Relaxed structures: PtAl

In PtAl, one Pt atom in 16 was replaced by In, Sb or Bi. All runs used one cell of 32 atoms, in which the atoms and the lattice relaxed.

PtAl (P213), relaxed in HISS:
{"group": "P2_13", "cell": {"a": 4.856}, "sites": [["Al", "4a", 0.1561, 0.6561, 0.8439], ["Pt", "4a", 0.1518, 0.8482, 0.3482]]}

In substituting for Pt in PtAl (P213), 1 in 16, relaxed in r2SCAN:
{"group": "R3", "cell": {"a": 13.864, "c": 8.548}, "sites": [["Al", "3a", 0, 0, 0.4215], ["Al", "9b", 0.048, 0.3497, 0.1971], ["Al", "9b", 0.0574, 0.8462, 0.2071], ["Al", "9b", 0.1436, 0.1226, 0.8465], ["Al", "9b", 0.1465, 0.6967, 0.1961], ["Al", "9b", 0.168, 0.3368, 0.741], ["In", "3a", 0, 0, 0.0968], ["Pt", "9b", 0, 0.4953, 0.0948], ["Pt", "9b", 0.0225, 0.1402, 0.6352], ["Pt", "9b", 0.0228, 0.638, 0.6381], ["Pt", "9b", 0.0333, 0.2125, 0.9717], ["Pt", "9b", 0.1935, 0.0544, 0.2996]]}

In substituting for Pt in PtAl (P213), 1 in 16, relaxed in PBEsol:
{"group": "R3", "cell": {"a": 13.837, "c": 8.524}, "sites": [["Al", "3a", 0, 0, 0.4212], ["Al", "9b", 0.0483, 0.3498, 0.1968], ["Al", "9b", 0.0571, 0.8465, 0.2068], ["Al", "9b", 0.1431, 0.1222, 0.8472], ["Al", "9b", 0.1463, 0.6967, 0.1964], ["Al", "9b", 0.1681, 0.3369, 0.741], ["In", "3a", 0, 0, 0.0968], ["Pt", "9b", 0.0001, 0.4955, 0.0956], ["Pt", "9b", 0.0219, 0.1401, 0.635], ["Pt", "9b", 0.0223, 0.6375, 0.6378], ["Pt", "9b", 0.0334, 0.2128, 0.9711], ["Pt", "9b", 0.1932, 0.4728, 0.9663]]}

In substituting for Pt in PtAl (P213), 1 in 16, relaxed in HISS:
{"group": "R3", "cell": {"a": 13.803, "c": 8.509}, "sites": [["Al", "3a", 0, 0, 0.4211], ["Al", "9b", 0.0484, 0.3501, 0.1973], ["Al", "9b", 0.0578, 0.8465, 0.2071], ["Al", "9b", 0.1435, 0.1226, 0.8468], ["Al", "9b", 0.1466, 0.6964, 0.1956], ["Al", "9b", 0.1681, 0.3367, 0.741], ["In", "3a", 0, 0, 0.0982], ["Pt", "9b", 0, 0.4955, 0.0976], ["Pt", "9b", 0.0206, 0.1391, 0.6346], ["Pt", "9b", 0.0209, 0.6371, 0.6373], ["Pt", "9b", 0.0342, 0.2116, 0.9711], ["Pt", "9b", 0.1921, 0.4719, 0.9652]]}

In substituting for Pt in PtAl (P213), 1 in 16, relaxed in HSE06:
{"group": "R3", "cell": {"a": 13.847, "c": 8.535}, "sites": [["Al", "3a", 0, 0, 0.4216], ["Al", "9b", 0.0483, 0.35, 0.1971], ["Al", "9b", 0.0577, 0.8464, 0.207], ["Al", "9b", 0.1435, 0.1226, 0.8466], ["Al", "9b", 0.1465, 0.6964, 0.1957], ["Al", "9b", 0.1681, 0.3369, 0.7411], ["In", "3a", 0, 0, 0.0978], ["Pt", "9b", 0, 0.4954, 0.0968], ["Pt", "9b", 0.0211, 0.1396, 0.6348], ["Pt", "9b", 0.0215, 0.6374, 0.6375], ["Pt", "9b", 0.034, 0.2119, 0.9712], ["Pt", "9b", 0.1928, 0.4723, 0.9655]]}

Sb substituting for Pt in PtAl (P213), 1 in 16, relaxed in r2SCAN:
{"group": "R3", "cell": {"a": 13.946, "c": 8.52}, "sites": [["Al", "3a", 0, 0, 0.4234], ["Al", "9b", 0.0482, 0.3494, 0.1967], ["Al", "9b", 0.0576, 0.8461, 0.2058], ["Al", "9b", 0.1457, 0.1253, 0.8446], ["Al", "9b", 0.1459, 0.6958, 0.197], ["Al", "9b", 0.1682, 0.3375, 0.7409], ["Pt", "9b", 0.0005, 0.4957, 0.0927], ["Pt", "9b", 0.0231, 0.1413, 0.637], ["Pt", "9b", 0.0234, 0.638, 0.638], ["Pt", "9b", 0.0322, 0.2164, 0.9704], ["Pt", "9b", 0.1945, 0.4722, 0.9711], ["Sb", "3a", 0, 0, 0.0942]]}

Sb substituting for Pt in PtAl (P213), 1 in 16, relaxed in PBEsol:
{"group": "R3", "cell": {"a": 13.912, "c": 8.505}, "sites": [["Al", "3a", 0, 0, 0.4229], ["Al", "9b", 0.0484, 0.3495, 0.1966], ["Al", "9b", 0.0577, 0.8465, 0.206], ["Al", "9b", 0.145, 0.1246, 0.8449], ["Al", "9b", 0.1458, 0.6959, 0.1972], ["Al", "9b", 0.1686, 0.3381, 0.7408], ["Pt", "9b", 0.0003, 0.4958, 0.0941], ["Pt", "9b", 0.0225, 0.1413, 0.6362], ["Pt", "9b", 0.0226, 0.6374, 0.6377], ["Pt", "9b", 0.033, 0.2162, 0.9696], ["Pt", "9b", 0.1931, 0.4713, 0.9709], ["Sb", "3a", 0, 0, 0.0946]]}

Sb substituting for Pt in PtAl (P213), 1 in 16, relaxed in HISS:
{"group": "R3", "cell": {"a": 13.89, "c": 8.471}, "sites": [["Al", "3a", 0, 0, 0.4246], ["Al", "9b", 0.0486, 0.3498, 0.1967], ["Al", "9b", 0.0584, 0.8458, 0.2055], ["Al", "9b", 0.1453, 0.1252, 0.8455], ["Al", "9b", 0.1463, 0.6955, 0.1963], ["Al", "9b", 0.1682, 0.3374, 0.7407], ["Pt", "9b", 0.0003, 0.4959, 0.0956], ["Pt", "9b", 0.0209, 0.1402, 0.6368], ["Pt", "9b", 0.0217, 0.637, 0.637], ["Pt", "9b", 0.0334, 0.216, 0.9697], ["Pt", "9b", 0.1931, 0.472, 0.9686], ["Sb", "3a", 0, 0, 0.0988]]}

Sb substituting for Pt in PtAl (P213), 1 in 16, relaxed in HSE06:
{"group": "R3", "cell": {"a": 13.933, "c": 8.499}, "sites": [["Al", "3a", 0, 0, 0.4247], ["Al", "9b", 0.0485, 0.3497, 0.1966], ["Al", "9b", 0.0583, 0.8459, 0.2055], ["Al", "9b", 0.1453, 0.1251, 0.8452], ["Al", "9b", 0.1461, 0.6954, 0.1964], ["Al", "9b", 0.1683, 0.3377, 0.7408], ["Pt", "9b", 0.0003, 0.4958, 0.0948], ["Pt", "9b", 0.0216, 0.1408, 0.6368], ["Pt", "9b", 0.0222, 0.6374, 0.6372], ["Pt", "9b", 0.0333, 0.2163, 0.9698], ["Pt", "9b", 0.1936, 0.472, 0.9694], ["Sb", "3a", 0, 0, 0.0979]]}

Bi substituting for Pt in PtAl (P213), 1 in 16, relaxed in r2SCAN:
{"group": "R3", "cell": {"a": 13.963, "c": 8.574}, "sites": [["Al", "3a", 0, 0, 0.4254], ["Al", "9b", 0.0483, 0.349, 0.1971], ["Al", "9b", 0.0591, 0.8452, 0.2078], ["Al", "9b", 0.1457, 0.6952, 0.1966], ["Al", "9b", 0.1476, 0.1275, 0.8398], ["Al", "9b", 0.1689, 0.3396, 0.7409], ["Bi", "3a", 0, 0, 0.0923], ["Pt", "9b", 0.0003, 0.495, 0.0939], ["Pt", "9b", 0.0233, 0.1422, 0.6365], ["Pt", "9b", 0.0234, 0.6382, 0.6389], ["Pt", "9b", 0.0338, 0.2179, 0.9691], ["Pt", "9b", 0.1935, 0.4702, 0.9734]]}

Bi substituting for Pt in PtAl (P213), 1 in 16, relaxed in PBEsol:
{"group": "R3", "cell": {"a": 13.928, "c": 8.556}, "sites": [["Al", "3a", 0, 0, 0.4258], ["Al", "9b", 0.0483, 0.349, 0.197], ["Al", "9b", 0.0593, 0.8454, 0.2077], ["Al", "9b", 0.1455, 0.6952, 0.1969], ["Al", "9b", 0.1466, 0.1265, 0.8406], ["Al", "9b", 0.1693, 0.3401, 0.7407], ["Bi", "3a", 0, 0, 0.0939], ["Pt", "9b", 0.0001, 0.4949, 0.0952], ["Pt", "9b", 0.0226, 0.6375, 0.6382], ["Pt", "9b", 0.0226, 0.1423, 0.6358], ["Pt", "9b", 0.0345, 0.2176, 0.9683], ["Pt", "9b", 0.1924, 0.4697, 0.973]]}

Bi substituting for Pt in PtAl (P213), 1 in 16, relaxed in HISS:
{"group": "R3", "cell": {"a": 13.908, "c": 8.524}, "sites": [["Al", "3a", 0, 0, 0.4253], ["Al", "9b", 0.0486, 0.3496, 0.1976], ["Al", "9b", 0.0601, 0.8453, 0.2073], ["Al", "9b", 0.1462, 0.695, 0.1958], ["Al", "9b", 0.1473, 0.1277, 0.8406], ["Al", "9b", 0.1689, 0.3396, 0.7409], ["Bi", "3a", 0, 0, 0.0951], ["Pt", "9b", 0.0002, 0.4954, 0.0969], ["Pt", "9b", 0.0212, 0.1408, 0.6362], ["Pt", "9b", 0.0213, 0.6371, 0.6378], ["Pt", "9b", 0.0349, 0.2175, 0.9687], ["Pt", "9b", 0.1915, 0.4694, 0.9715]]}

Bi substituting for Pt in PtAl (P213), 1 in 16, relaxed in HSE06:
{"group": "R3", "cell": {"a": 13.95, "c": 8.553}, "sites": [["Al", "3a", 0, 0, 0.426], ["Al", "9b", 0.0485, 0.3494, 0.1973], ["Al", "9b", 0.06, 0.8452, 0.2074], ["Al", "9b", 0.146, 0.6949, 0.196], ["Al", "9b", 0.1472, 0.1274, 0.8404], ["Al", "9b", 0.169, 0.3398, 0.741], ["Bi", "3a", 0, 0, 0.0951], ["Pt", "9b", 0.0001, 0.4951, 0.0962], ["Pt", "9b", 0.0219, 0.1415, 0.6362], ["Pt", "9b", 0.0219, 0.6375, 0.6379], ["Pt", "9b", 0.0349, 0.2177, 0.9687], ["Pt", "9b", 0.1921, 0.4696, 0.972]]}
